Relaxed structures: KZnP

Films of KZnP with (11-20) faces were cut to different thicknesses. Each has the bulk's composition, and bare surfaces. The in-plane lattice was held at the bulk's, and all atoms relaxed.

KZnP (P63/mmc), relaxed in HSE06 (our DFT code):
{"group": "P6_3/mmc", "cell": {"a": 4.091, "c": 10.216}, "sites": [["K", "2a", 0, 0, 0], ["P", "2d", "1/3", "2/3", 0.75], ["Zn", "2c", "1/3", "2/3", 0.25]]}

KZnP (P63/mmc), relaxed in rVV10 (our DFT code):
{"group": "P6_3/mmc", "cell": {"a": 4.111, "c": 10.083}, "sites": [["K", "2a", 0, 0, 0], ["P", "2d", "1/3", "2/3", 0.75], ["Zn", "2c", "1/3", "2/3", 0.25]]}

KZnP (P63/mmc), relaxed in LDA (CP2K):
{"group": "P6_3/mmc", "cell": {"a": 4.007, "c": 9.793}, "sites": [["K", "2a", 0, 0, 0], ["P", "2d", "1/3", "2/3", 0.75], ["Zn", "2c", "1/3", "2/3", 0.25]]}

The (11-20) surface of KZnP (P63/mmc), 4.0 Å film, relaxed in HSE06 (our DFT code):
12
Lattice="10.2162 0 0 0 7.0852 0 0 0 15.0197" pbc="T T F"
K 0 3.543 5.431
K 5.108 3.543 5.431
P 2.554 1.882 6.18
P 7.662 5.203 6.18
Zn 7.662 0.028 7.31
Zn 2.554 7.058 7.31
Zn 2.554 3.515 7.709
Zn 7.662 3.57 7.709
P 7.662 1.66 8.84
P 2.554 5.425 8.84
K 0 0 9.589
K 5.108 0 9.589

The (11-20) surface of KZnP (P63/mmc), 4.0 Å film, relaxed in PBEsol (GPAW):
12
Lattice="10.0231 0 0 0 6.997 0 0 0 15.0197" pbc="T T F"
K 0 3.499 5.748
K 5.012 3.499 5.748
P 2.506 1.559 6.207
P 7.517 5.438 6.207
Zn 7.517 0.387 7.234
Zn 2.506 6.61 7.234
Zn 2.506 3.111 7.785
Zn 7.517 3.886 7.785
P 7.517 1.939 8.813
P 2.506 5.058 8.813
K 0 0 9.272
K 5.012 0 9.272

The (11-20) surface of KZnP (P63/mmc), 4.0 Å film, relaxed in r2SCAN (our DFT code):
12
Lattice="10.1495 0 0 0 7.0337 0 0 0 15.0197" pbc="T T F"
K 0 3.517 5.772
K 5.075 3.517 5.772
P 2.537 1.518 6.23
P 7.612 5.515 6.23
Zn 7.612 0.437 7.229
Zn 2.537 6.597 7.229
Zn 2.537 3.08 7.791
Zn 7.612 3.954 7.791
P 7.612 1.998 8.789
P 2.537 5.035 8.789
K 0 0 9.248
K 5.075 0 9.248

The (11-20) surface of KZnP (P63/mmc), 4.0 Å film, relaxed in rVV10 (our DFT code):
12
Lattice="10.0835 0 0 0 7.1197 0 0 0 15.0197" pbc="T T F"
K 0 3.56 5.777
K 5.042 3.56 5.777
P 2.521 1.541 6.211
P 7.563 5.579 6.211
Zn 7.563 0.462 7.195
Zn 2.521 6.658 7.195
Zn 2.521 3.098 7.825
Zn 7.563 4.021 7.825
P 7.563 2.019 8.809
P 2.521 5.101 8.809
K 0 0 9.243
K 5.042 0 9.243

The (11-20) surface of KZnP (P63/mmc), 4.0 Å film, relaxed in r2SCAN+rVV10 (our DFT code):
12
Lattice="10.0279 0 0 0 7.0141 0 0 0 15.0197" pbc="T T F"
K 0 3.507 5.833
K 5.014 3.507 5.833
P 2.507 1.423 6.238
P 7.521 5.591 6.238
Zn 7.521 0.546 7.203
Zn 2.507 6.468 7.203
Zn 2.507 2.961 7.816
Zn 7.521 4.053 7.816
P 7.521 2.084 8.782
P 2.507 4.931 8.782
K 0 0 9.187
K 5.014 0 9.187

The (11-20) surface of KZnP (P63/mmc), 4.0 Å film, relaxed in LDA (CP2K):
12
Lattice="9.7931 0 0 0 6.94 0 0 0 15.0197" pbc="T T F"
K 0 3.47 5.912
K 4.897 3.47 5.912
P 2.448 1.415 6.237
P 7.345 5.525 6.237
Zn 7.345 0.551 7.187
Zn 2.448 6.389 7.187
Zn 2.448 2.919 7.832
Zn 7.345 4.021 7.832
P 7.345 2.055 8.783
P 2.448 4.885 8.783
K 0 0 9.108
K 4.897 0 9.108

The (11-20) surface of KZnP (P63/mmc), 6.1 Å film, relaxed in HSE06 (our DFT code):
18
Lattice="10.2162 0 0 0 7.0852 0 0 0 17.0394" pbc="T T F"
K 0 3.543 6.178
K 5.108 3.543 6.178
P 2.554 1.462 6.322
P 7.662 5.623 6.322
Zn 7.662 0.646 6.97
Zn 2.554 6.44 6.97
K 0 0 8.52
K 5.108 0 8.52
Zn 2.554 2.229 8.52
P 7.662 2.347 8.52
P 2.554 4.739 8.52
Zn 7.662 4.856 8.52
Zn 7.662 0.646 10.069
Zn 2.554 6.44 10.069
P 2.554 1.462 10.717
P 7.662 5.623 10.717
K 0 3.543 10.862
K 5.108 3.543 10.862

The (11-20) surface of KZnP (P63/mmc), 6.1 Å film, relaxed in PBEsol (GPAW):
18
Lattice="10.0231 0 0 0 6.997 0 0 0 17.0394" pbc="T T F"
K 0 3.499 6.232
K 5.012 3.499 6.232
P 2.506 1.405 6.334
P 7.517 5.592 6.334
Zn 7.517 0.688 6.998
Zn 2.506 6.309 6.998
K 0 0 8.52
K 5.012 0 8.52
Zn 2.506 2.145 8.52
P 7.517 2.395 8.52
P 2.506 4.602 8.52
Zn 7.517 4.852 8.52
Zn 7.517 0.688 10.042
Zn 2.506 6.309 10.042
P 2.506 1.405 10.705
P 7.517 5.592 10.705
K 0 3.499 10.807
K 5.012 3.499 10.807

The (11-20) surface of KZnP (P63/mmc), 6.1 Å film, relaxed in r2SCAN (our DFT code):
18
Lattice="10.1495 0 0 0 7.0337 0 0 0 17.0394" pbc="T T F"
K 0 3.517 6.191
K 5.075 3.517 6.191
P 2.537 1.395 6.34
P 7.612 5.639 6.34
Zn 7.612 0.695 6.996
Zn 2.537 6.339 6.996
K 0 0 8.52
K 5.075 0 8.52
Zn 2.537 2.166 8.52
P 7.612 2.395 8.52
P 2.537 4.639 8.52
Zn 7.612 4.867 8.52
Zn 7.612 0.695 10.043
Zn 2.537 6.339 10.043
P 2.537 1.395 10.7
P 7.612 5.639 10.7
K 0 3.517 10.849
K 5.075 3.517 10.849

The (11-20) surface of KZnP (P63/mmc), 6.1 Å film, relaxed in rVV10 (our DFT code):
18
Lattice="10.0835 0 0 0 7.1197 0 0 0 17.0394" pbc="T T F"
K 0 3.56 6.209
K 5.042 3.56 6.209
P 2.521 1.422 6.301
P 7.563 5.697 6.301
Zn 7.563 0.715 6.934
Zn 2.521 6.405 6.934
K 0 0 8.52
K 5.042 0 8.52
Zn 2.521 2.176 8.52
P 7.563 2.422 8.52
P 2.521 4.698 8.52
Zn 7.563 4.944 8.52
Zn 7.563 0.715 10.106
Zn 2.521 6.405 10.106
P 2.521 1.422 10.738
P 7.563 5.697 10.738
K 0 3.56 10.831
K 5.042 3.56 10.831

The (11-20) surface of KZnP (P63/mmc), 6.1 Å film, relaxed in r2SCAN+rVV10 (our DFT code):
18
Lattice="10.0279 0 0 0 7.0141 0 0 0 17.0394" pbc="T T F"
K 0 3.507 6.2
K 5.014 3.507 6.2
P 2.507 1.371 6.342
P 7.521 5.643 6.342
Zn 7.521 0.719 6.991
Zn 2.507 6.295 6.991
K 0 0 8.52
K 5.014 0 8.52
Zn 2.507 2.143 8.52
P 7.521 2.413 8.52
P 2.507 4.601 8.52
Zn 7.521 4.871 8.52
Zn 7.521 0.719 10.048
Zn 2.507 6.295 10.048
P 2.507 1.371 10.698
P 7.521 5.643 10.698
K 0 3.507 10.839
K 5.014 3.507 10.839

The (11-20) surface of KZnP (P63/mmc), 6.1 Å film, relaxed in LDA (CP2K):
18
Lattice="9.7931 0 0 0 6.94 0 0 0 17.0394" pbc="T T F"
K 0 3.47 6.269
K 4.897 3.47 6.269
P 2.448 1.375 6.355
P 7.345 5.565 6.355
Zn 7.345 0.711 6.999
Zn 2.448 6.229 6.999
K 0 0 8.52
K 4.897 0 8.52
Zn 2.448 2.119 8.52
P 7.345 2.399 8.52
P 2.448 4.541 8.52
Zn 7.345 4.821 8.52
Zn 7.345 0.711 10.041
Zn 2.448 6.229 10.041
P 2.448 1.375 10.685
P 7.345 5.565 10.685
K 0 3.47 10.77
K 4.897 3.47 10.77

The (11-20) surface of KZnP (P63/mmc), 8.1 Å film, relaxed in HSE06 (our DFT code):
24
Lattice="10.2162 0 0 0 7.0852 0 0 0 19.0591" pbc="T T F"
K 0 3.543 6.066
K 5.108 3.543 6.066
P 2.554 1.45 6.3
P 7.662 5.635 6.3
Zn 7.662 0.631 7.01
Zn 2.554 6.454 7.01
Zn 2.554 2.365 8.411
Zn 7.662 4.72 8.411
P 7.662 2.309 8.523
P 2.554 4.776 8.523
K 0 0 8.698
K 5.108 0 8.698
K 0 3.543 10.361
K 5.108 3.543 10.361
P 2.554 1.234 10.536
P 7.662 5.851 10.536
Zn 7.662 1.178 10.648
Zn 2.554 5.907 10.648
Zn 2.554 2.912 12.049
Zn 7.662 4.173 12.049
P 7.662 2.093 12.759
P 2.554 4.992 12.759
K 0 0 12.993
K 5.108 0 12.993

The (11-20) surface of KZnP (P63/mmc), 8.1 Å film, relaxed in PBEsol (GPAW):
24
Lattice="10.0231 0 0 0 6.997 0 0 0 19.0591" pbc="T T F"
K 0 3.499 6.147
K 5.012 3.499 6.147
P 2.506 1.407 6.33
P 7.517 5.59 6.33
Zn 7.517 0.663 7.03
Zn 2.506 6.334 7.03
Zn 2.506 2.292 8.435
Zn 7.517 4.705 8.435
P 7.517 2.328 8.532
P 2.506 4.669 8.532
K 0 0 8.696
K 5.012 0 8.696
K 0 3.499 10.363
K 5.012 3.499 10.363
P 2.506 1.17 10.527
P 7.517 5.827 10.527
Zn 7.517 1.206 10.624
Zn 2.506 5.791 10.624
Zn 2.506 2.835 12.029
Zn 7.517 4.162 12.029
P 7.517 2.091 12.729
P 2.506 4.906 12.729
K 0 0 12.912
K 5.012 0 12.912

The (11-20) surface of KZnP (P63/mmc), 8.1 Å film, relaxed in r2SCAN (our DFT code):
24
Lattice="10.1495 0 0 0 7.0337 0 0 0 19.0591" pbc="T T F"
K 0 3.517 6.103
K 5.075 3.517 6.103
P 2.537 1.393 6.335
P 7.612 5.64 6.335
Zn 7.612 0.676 7.03
Zn 2.537 6.358 7.03
Zn 2.537 2.31 8.43
Zn 7.612 4.724 8.43
P 7.612 2.339 8.527
P 2.537 4.695 8.527
K 0 0 8.678
K 5.075 0 8.678
K 0 3.517 10.381
K 5.075 3.517 10.381
P 2.537 1.178 10.532
P 7.612 5.856 10.532
Zn 7.612 1.207 10.629
Zn 2.537 5.827 10.629
Zn 2.537 2.841 12.029
Zn 7.612 4.192 12.029
P 7.612 2.124 12.724
P 2.537 4.91 12.724
K 0 0 12.956
K 5.075 0 12.956

The (11-20) surface of KZnP (P63/mmc), 8.1 Å film, relaxed in rVV10 (our DFT code):
24
Lattice="10.0835 0 0 0 7.1197 0 0 0 19.0591" pbc="T T F"
K 0 3.56 6.105
K 5.042 3.56 6.105
P 2.521 1.417 6.287
P 7.563 5.702 6.287
Zn 7.563 0.7 6.951
Zn 2.521 6.42 6.951
Zn 2.521 2.328 8.416
Zn 7.563 4.791 8.416
P 7.563 2.368 8.501
P 2.521 4.752 8.501
K 0 0 8.677
K 5.042 0 8.677
K 0 3.56 10.382
K 5.042 3.56 10.382
P 2.521 1.192 10.558
Zn 7.563 1.231 10.643
Zn 2.521 5.888 10.643
P 7.563 5.928 10.558
Zn 2.521 2.86 12.109
Zn 7.563 4.26 12.109
P 7.563 2.143 12.772
P 2.521 4.977 12.772
K 0 0 12.954
K 5.042 0 12.954

The (11-20) surface of KZnP (P63/mmc), 8.1 Å film, relaxed in r2SCAN+rVV10 (our DFT code):
24
Lattice="10.0279 0 0 0 7.0141 0 0 0 19.0591" pbc="T T F"
K 0 3.507 6.12
K 5.014 3.507 6.12
P 2.507 1.376 6.34
P 7.521 5.638 6.34
Zn 7.521 0.694 7.023
Zn 2.507 6.32 7.023
Zn 2.507 2.287 8.435
Zn 7.521 4.727 8.435
P 7.521 2.35 8.526
P 2.507 4.664 8.526
K 0 0 8.679
K 5.014 0 8.679
K 0 3.507 10.38
K 5.014 3.507 10.38
P 2.507 1.157 10.533
P 7.521 5.857 10.533
Zn 7.521 1.22 10.624
Zn 2.507 5.794 10.624
Zn 2.507 2.813 12.036
Zn 7.521 4.201 12.036
P 7.521 2.131 12.719
P 2.507 4.883 12.719
K 0 0 12.939
K 5.014 0 12.939

The (11-20) surface of KZnP (P63/mmc), 8.1 Å film, relaxed in LDA (CP2K):
24
Lattice="9.7931 0 0 0 6.94 0 0 0 19.0591" pbc="T T F"
K 0 3.47 6.206
K 4.897 3.47 6.206
P 2.448 1.382 6.37
P 7.345 5.558 6.37
Zn 7.345 0.688 7.029
Zn 2.448 6.252 7.029
Zn 2.448 2.262 8.459
P 7.345 2.329 8.532
P 2.448 4.611 8.532
Zn 7.345 4.678 8.459
K 0 0 8.685
K 4.897 0 8.685
K 0 3.47 10.374
K 4.897 3.47 10.374
P 2.448 1.141 10.527
P 7.345 5.799 10.527
Zn 7.345 1.208 10.6
Zn 2.448 5.732 10.6
Zn 2.448 2.782 12.031
Zn 7.345 4.158 12.031
P 7.345 2.088 12.689
P 2.448 4.852 12.689
K 0 0 12.853
K 4.897 0 12.853

The (11-20) surface of KZnP (P63/mmc), 10.1 Å film, relaxed in HSE06 (our DFT code):
30
Lattice="10.2162 0 0 0 7.0852 0 0 0 21.0787" pbc="T T F"
K 0 3.543 6.092
K 5.108 3.543 6.092
P 2.554 1.417 6.294
P 7.662 5.668 6.294
Zn 7.662 0.669 6.992
Zn 2.554 6.416 6.992
Zn 2.554 2.316 8.42
Zn 7.662 4.769 8.42
P 7.662 2.355 8.509
P 2.554 4.73 8.509
K 0 0 8.577
K 5.108 0 8.577
Zn 7.662 1.118 10.539
P 2.554 1.243 10.539
K 0 3.543 10.539
K 5.108 3.543 10.539
P 7.662 5.842 10.539
Zn 2.554 5.967 10.539
K 0 0 12.501
K 5.108 0 12.501
P 7.662 2.355 12.57
P 2.554 4.73 12.57
Zn 2.554 2.316 12.658
Zn 7.662 4.769 12.658
Zn 7.662 0.669 14.087
Zn 2.554 6.416 14.087
P 2.554 1.417 14.784
P 7.662 5.668 14.784
K 0 3.543 14.986
K 5.108 3.543 14.986

The (11-20) surface of KZnP (P63/mmc), 10.1 Å film, relaxed in PBEsol (GPAW):
30
Lattice="10.0231 0 0 0 6.997 0 0 0 21.0787" pbc="T T F"
K 0 3.499 6.174
K 5.012 3.499 6.174
P 2.506 1.384 6.327
P 7.517 5.613 6.327
Zn 7.517 0.687 7.03
Zn 2.506 6.31 7.03
Zn 2.506 2.256 8.443
Zn 7.517 4.741 8.443
P 7.517 2.362 8.536
P 2.506 4.635 8.536
K 0 0 8.605
K 5.012 0 8.605
Zn 7.517 1.128 10.539
P 2.506 1.206 10.539
K 0 3.499 10.539
K 5.012 3.499 10.539
P 7.517 5.792 10.539
Zn 2.506 5.869 10.539
K 0 0 12.474
K 5.012 0 12.474
P 7.517 2.362 12.543
P 2.506 4.635 12.543
Zn 2.506 2.256 12.635
Zn 7.517 4.741 12.635
Zn 7.517 0.687 14.049
Zn 2.506 6.31 14.049
P 2.506 1.384 14.752
P 7.517 5.613 14.752
K 0 3.499 14.905
K 5.012 3.499 14.905

The (11-20) surface of KZnP (P63/mmc), 10.1 Å film, relaxed in r2SCAN (our DFT code):
30
Lattice="10.1495 0 0 0 7.0337 0 0 0 21.0787" pbc="T T F"
K 0 3.517 6.123
K 5.075 3.517 6.123
P 2.537 1.372 6.329
P 7.612 5.661 6.329
Zn 7.612 0.698 7.025
Zn 2.537 6.336 7.025
Zn 2.537 2.273 8.439
Zn 7.612 4.761 8.439
P 7.612 2.372 8.527
P 2.537 4.662 8.527
K 0 0 8.582
K 5.075 0 8.582
Zn 7.612 1.133 10.539
P 2.537 1.209 10.539
K 0 3.517 10.539
K 5.075 3.517 10.539
P 7.612 5.825 10.539
Zn 2.537 5.901 10.539
K 0 0 12.497
K 5.075 0 12.497
Zn 2.537 2.273 12.639
P 7.612 2.372 12.552
P 2.537 4.662 12.552
Zn 7.612 4.761 12.639
Zn 7.612 0.698 14.053
Zn 2.537 6.336 14.053
P 2.537 1.372 14.749
P 7.612 5.661 14.749
K 0 3.517 14.956
K 5.075 3.517 14.956

The (11-20) surface of KZnP (P63/mmc), 10.1 Å film, relaxed in rVV10 (our DFT code):
30
Lattice="10.0835 0 0 0 7.1197 0 0 0 21.0787" pbc="T T F"
K 0 3.56 6.113
K 5.042 3.56 6.113
P 2.521 1.396 6.262
P 7.563 5.723 6.262
Zn 7.563 0.72 6.935
Zn 2.521 6.4 6.935
Zn 2.521 2.293 8.406
Zn 7.563 4.827 8.406
P 7.563 2.4 8.493
P 2.521 4.72 8.493
K 0 0 8.57
K 5.042 0 8.57
Zn 7.563 1.146 10.539
P 2.521 1.228 10.539
K 0 3.56 10.539
K 5.042 3.56 10.539
P 7.563 5.891 10.539
Zn 2.521 5.974 10.539
K 0 0 12.509
K 5.042 0 12.509
P 7.563 2.4 12.585
P 2.521 4.72 12.585
Zn 2.521 2.293 12.673
Zn 7.563 4.827 12.673
Zn 7.563 0.72 14.144
Zn 2.521 6.4 14.144
P 2.521 1.396 14.816
P 7.563 5.723 14.816
K 0 3.56 14.966
K 5.042 3.56 14.966

The (11-20) surface of KZnP (P63/mmc), 10.1 Å film, relaxed in r2SCAN+rVV10 (our DFT code):
30
Lattice="10.0279 0 0 0 7.0141 0 0 0 21.0787" pbc="T T F"
K 0 3.507 6.139
K 5.014 3.507 6.139
P 2.507 1.359 6.335
P 7.521 5.655 6.335
Zn 7.521 0.712 7.023
Zn 2.507 6.302 7.023
Zn 2.507 2.256 8.443
Zn 7.521 4.758 8.443
P 7.521 2.377 8.53
P 2.507 4.637 8.53
K 0 0 8.594
K 5.014 0 8.594
Zn 7.521 1.141 10.539
P 2.507 1.196 10.539
K 0 3.507 10.539
K 5.014 3.507 10.539
P 7.521 5.818 10.539
Zn 2.507 5.873 10.539
K 0 0 12.485
K 5.014 0 12.485
P 7.521 2.377 12.548
P 2.507 4.637 12.548
Zn 2.507 2.256 12.636
Zn 7.521 4.758 12.636
Zn 7.521 0.712 14.056
Zn 2.507 6.302 14.056
P 2.507 1.359 14.744
P 7.521 5.655 14.744
K 0 3.507 14.94
K 5.014 3.507 14.94

The (11-20) surface of KZnP (P63/mmc), 10.1 Å film, relaxed in LDA (CP2K):
30
Lattice="9.7931 0 0 0 6.94 0 0 0 21.0787" pbc="T T F"
K 0 3.47 6.234
K 4.897 3.47 6.234
P 2.448 1.364 6.371
P 7.345 5.576 6.371
Zn 7.345 0.704 7.045
Zn 2.448 6.236 7.045
Zn 2.448 2.233 8.47
Zn 7.345 4.707 8.47
K 0 0 8.619
K 4.897 0 8.619
P 7.345 2.355 8.553
P 2.448 4.585 8.553
Zn 7.345 1.129 10.539
P 2.448 1.185 10.539
K 0 3.47 10.539
K 4.897 3.47 10.539
Zn 2.448 5.811 10.539
P 7.345 5.755 10.539
K 0 0 12.46
K 4.897 0 12.46
P 7.345 2.355 12.526
P 2.448 4.585 12.526
Zn 2.448 2.233 12.609
Zn 7.345 4.707 12.609
Zn 7.345 0.704 14.033
Zn 2.448 6.236 14.033
P 2.448 1.364 14.708
P 7.345 5.576 14.708
K 0 3.47 14.844
K 4.897 3.47 14.844
